Computed properties of TiNb3Ga2 (Cmmm)

The starting structure is a calculated one from the Alexandria database (agm003421744).

Method
PBEsol: plane-wave DFT (our DFT code), gave the structure
HSE06: hybrid DFT (our DFT code), at the PBEsol geometry
PET-OMAD-S: machine-learned potential, relaxed for itself

Computing times, on virtual CPUs of a shared AMD EPYC server
Method | k-points | One run
PBEsol (our DFT code) | 12×12×9 | 58 s on 1 CPU
r2SCAN (VASP) | 12×12×9 | not given
HSE06 (our DFT code) | 11×11×9 | 64 s on 12 CPUs
PET-OMAD-S | n/a | under 1 s on 1 CPU
One run is the wall time to compute the 6-atom cell from scratch, at fixed geometry with those k-points, plus any analysis of its bands, orbitals and charges, which differs between methods.

HSE06 tends to make a metal's bands too wide and its moments too large, so a GGA is often nearer to measurement. The density of states is a broadened average over interpolated bands, and can be 20% or more from the value at the Fermi level itself.

Structure
data_TiNb3Ga2
_symmetry_space_group_name_H-M 'Cmmm'
_symmetry_Int_Tables_number 65
_cell_length_a 3.561
_cell_length_b 12.992
_cell_length_c 4.213
_cell_angle_alpha 90
_cell_angle_beta 90
_cell_angle_gamma 90
loop_
_atom_site_label
_atom_site_fract_x
_atom_site_fract_y
_atom_site_fract_z
Ti1 0 0 0
Ga1 0 0.3381 0
Nb1 0 0.5 0.5
Nb2 0 0.1686 0.5

Stability
At 0 K, PBEsol finds no imaginary vibration at the zone centre.

Properties
Property | Method and value
Formation energy (eV/atom) | PBEsol gives −0.295, PET-OMAD-S gives −0.262
Volume per atom (Å³) | PBEsol gives 16.24, PET-OMAD-S gives 16.35
Bulk modulus (GPa) | PBEsol gives 159, PET-OMAD-S gives 142
Density of states at E_F (states/eV per atom) | PBEsol gives 0.76, HSE06 gives 0.57
Shear modulus (GPa) | PBEsol gives 60, PET-OMAD-S gives 51
Debye temperature from elasticity (K) | PBEsol gives 361, PET-OMAD-S gives 336
Highest phonon at Γ (cm⁻¹) | PBEsol gives 287, PET-OMAD-S gives 264

It has no band gap in PBEsol, and the states at the Fermi level are mainly Nb d and Ti d. It has none in HSE06 either.